Co2PbSb (Amm2)

The starting structure is that of Pd2PbBi (Cmc21), with Pd replaced by Co, and Bi replaced by Sb.

VASP relaxed the atoms and the lattice in PBE, with PBE PAW potentials (Co, Sb, Pb_d), a 520 eV cutoff, Gaussian smearing of 0.1 eV and 5×5×3 k-points along the computed cell's own vectors. The spins are collinear and spin–orbit coupling is left out, so no moment has an orbital part. An atom's moment is the part within a sphere round it, so the atoms' moments needn't add up to the cell's. In a test, such moments on V to Ni lay typically 0.2 to 0.4 μB from measured ordered moments. In a test, a search of spin orders like the one below ended with antiparallel spins for three in four known antiferromagnets, and with parallel ones for seven in eight ferromagnets.

Computing times, on virtual CPUs of a shared server
Method | k-points | Work | Runs | Total CPU time
PBE (VASP) | 5×5×3 | 1 cell of 16 atoms, relaxed | 8 | 3.1 h
A total includes any relaxation, mostly from another method's geometry, and further runs for band edges, spin states, other properties or references, whose cells and meshes can differ.

The PBE formation energy is against the pure elements, each relaxed by the same method, and has no fitted corrections. In a test on known compounds, such values lay typically 0.05 eV per atom from measured enthalpies, and over 0.18 in one case of ten.

The crystal is orthorhombic (Amm2). Its 16-atom cell in POSCAR format:
Co2PbSb
1.0
3.9467 -3.7568 0
3.9467 3.7568 0
0 0 9.7098
Co Sb Pb
8 4 4
Direct
0.625 0.875 0.5852
0.125 0.875 0.2193
0.375 0.125 0.0852
0.375 0.625 0.7193
0.625 0.375 0.2193
0.875 0.625 0.0852
0.875 0.125 0.7193
0.125 0.375 0.5852
0.625 0.875 0.2863
0.375 0.125 0.7863
0.125 0.375 0.2863
0.875 0.625 0.7863
0.875 0.125 0.0012
0.625 0.375 0.5012
0.375 0.625 0.0012
0.125 0.875 0.5012

Spin moments in μB, in the same order of atoms:
PBE: 1.15 −1.12 −1.15 1.12 −1.12 −1.15 1.12 1.15 0.02 −0.02 0.02 −0.02 0.02 −0.02 0.02 −0.02

Net spin moment of the 16-atom cell: PBE gives 0.00 μB
Formation energy: PBE gives 0.231 eV/atom
Volume: PBE gives 18.00 Å³ per atom

In PBE the state given has antiparallel spins that cancel, and no gap or one of under 0.1 eV. Its spins started with sizes of 2.5 μB on Co. The crystal was first relaxed from a start with parallel spins, and two other patterns of signs were then tried at that geometry. The lower lay 5 meV per atom of Co below the first state, so it was relaxed in its turn and is the one given. The first had parallel spins, with a net moment of 8.53 μB for this cell. So small a difference leaves the true order open. The relaxation kept the symmetry of the atoms and their starting spins. Any distortions of under 0.02 Å were then averaged out. The crystal started in the space group Cmc21 and ended in Amm2. That change may belong to this one state at 0 K, and need not be seen in a sample.

As the formation energy is positive, the crystal is unstable against its elements in this method.